Relaxed structures: Sc2Ge2Te5

Biaxial strain was applied to Sc2Ge2Te5 in the (11-20) plane. Positive strain is tensile. Indices refer to the conventional cell of the ordered crystal (P-3m1). The atoms and the rest of the lattice relaxed, so that the only stress is the imposed one.

Sc2Ge2Te5 (P-3m1), -1% biaxial strain in the (11-20) plane, relaxed in r2SCAN+rVV10 (VASP):
{"group": "C2/m", "cell": {"a": 7.152, "b": 4.191, "c": 16.915, "beta": 90.0}, "sites": [["Ge", "4i", 0.1656, 0.5, 0.8997], ["Sc", "4i", 0.0016, 0, 0.316], ["Te", "2a", 0, 0, 0], ["Te", "4i", 0.1634, 0.5, 0.595], ["Te", "4i", 0.1689, 0.5, 0.2034]]}

Sc2Ge2Te5 (P-3m1), -1% biaxial strain in the (11-20) plane, relaxed in rev-vdW-DF2 (VASP):
{"group": "C2/m", "cell": {"a": 7.15, "b": 4.191, "c": 16.88, "beta": 90.0}, "sites": [["Ge", "4i", 0.1657, 0.5, 0.8982], ["Sc", "4i", 0.0018, 0, 0.3182], ["Te", "2a", 0, 0, 0], ["Te", "4i", 0.1632, 0.5, 0.5923], ["Te", "4i", 0.1689, 0.5, 0.2065]]}

Sc2Ge2Te5 (P-3m1), -0.5% biaxial strain in the (11-20) plane, relaxed in r2SCAN+rVV10 (VASP):
{"group": "C2/m", "cell": {"a": 7.188, "b": 4.181, "c": 17.0, "beta": 90.0}, "sites": [["Ge", "4i", 0.1661, 0.5, 0.8999], ["Sc", "4i", 0.0008, 0, 0.3153], ["Te", "2a", 0, 0, 0], ["Te", "4i", 0.165, 0.5, 0.5961], ["Te", "4i", 0.1678, 0.5, 0.203]]}

Sc2Ge2Te5 (P-3m1), -0.5% biaxial strain in the (11-20) plane, relaxed in rev-vdW-DF2 (VASP):
{"group": "C2/m", "cell": {"a": 7.186, "b": 4.18, "c": 16.966, "beta": 90.0}, "sites": [["Ge", "4i", 0.1662, 0.5, 0.8984], ["Sc", "4i", 0.0008, 0, 0.3176], ["Te", "2a", 0, 0, 0], ["Te", "4i", 0.165, 0.5, 0.5933], ["Te", "4i", 0.1677, 0.5, 0.2061]]}

Sc2Ge2Te5 (P-3m1), +0.5% biaxial strain in the (11-20) plane, relaxed in r2SCAN+rVV10 (VASP):
{"group": "C2/m", "cell": {"a": 7.26, "b": 4.161, "c": 17.171, "beta": 90.0}, "sites": [["Ge", "4i", 0.167, 0.5, 0.9004], ["Sc", "4i", 0.0008, 0, 0.6863], ["Te", "2a", 0, 0, 0], ["Te", "4i", 0.1656, 0.5, 0.2019], ["Te", "4i", 0.1683, 0.5, 0.5987]]}

Sc2Ge2Te5 (P-3m1), +0.5% biaxial strain in the (11-20) plane, relaxed in rev-vdW-DF2 (VASP):
{"group": "C2/m", "cell": {"a": 7.259, "b": 4.16, "c": 17.136, "beta": 90.0}, "sites": [["Ge", "4i", 0.1672, 0.5, 0.8989], ["Sc", "4i", 0.001, 0, 0.684], ["Te", "2a", 0, 0, 0], ["Te", "4i", 0.1655, 0.5, 0.205], ["Te", "4i", 0.1685, 0.5, 0.5958]]}

Sc2Ge2Te5 (P-3m1), +1% biaxial strain in the (11-20) plane, relaxed in r2SCAN+rVV10 (VASP):
{"group": "C2/m", "cell": {"a": 7.296, "b": 4.153, "c": 17.257, "beta": 90.0}, "sites": [["Ge", "4i", 0.1674, 0.5, 0.9007], ["Sc", "4i", 0.0016, 0, 0.6874], ["Te", "2a", 0, 0, 0], ["Te", "4i", 0.1645, 0.5, 0.2012], ["Te", "4i", 0.1698, 0.5, 0.6003]]}

Sc2Ge2Te5 (P-3m1), +1% biaxial strain in the (11-20) plane, relaxed in rev-vdW-DF2 (VASP):
{"group": "C2/m", "cell": {"a": 7.295, "b": 4.151, "c": 17.221, "beta": 90.0}, "sites": [["Ge", "4i", 0.1677, 0.5, 0.8992], ["Sc", "4i", 0.0018, 0, 0.6849], ["Te", "2a", 0, 0, 0], ["Te", "4i", 0.1644, 0.5, 0.2044], ["Te", "4i", 0.1701, 0.5, 0.5972]]}

Sc2Ge2Te5 (P-3m1), +1% biaxial strain in the (11-20) plane, other dimensions held, relaxed in r2SCAN+rVV10 (VASP):
{"group": "C2/m", "cell": {"a": 7.296, "b": 4.171, "c": 17.257, "beta": 90.0}, "sites": [["Ge", "4i", 0.1672, 0.5, 0.9009], ["Sc", "4i", 0.0011, 0, 0.6876], ["Te", "2a", 0, 0, 0], ["Te", "4i", 0.1652, 0.5, 0.201], ["Te", "4i", 0.1688, 0.5, 0.6008]]}

Sc2Ge2Te5 (P-3m1), +1% biaxial strain in the (11-20) plane, other dimensions held, relaxed in rev-vdW-DF2 (VASP):
{"group": "C2/m", "cell": {"a": 7.295, "b": 4.17, "c": 17.221, "beta": 90.0}, "sites": [["Ge", "4i", 0.1674, 0.5, 0.8993], ["Sc", "4i", 0.0012, 0, 0.6852], ["Te", "2a", 0, 0, 0], ["Te", "4i", 0.1651, 0.5, 0.2042], ["Te", "4i", 0.169, 0.5, 0.5978]]}
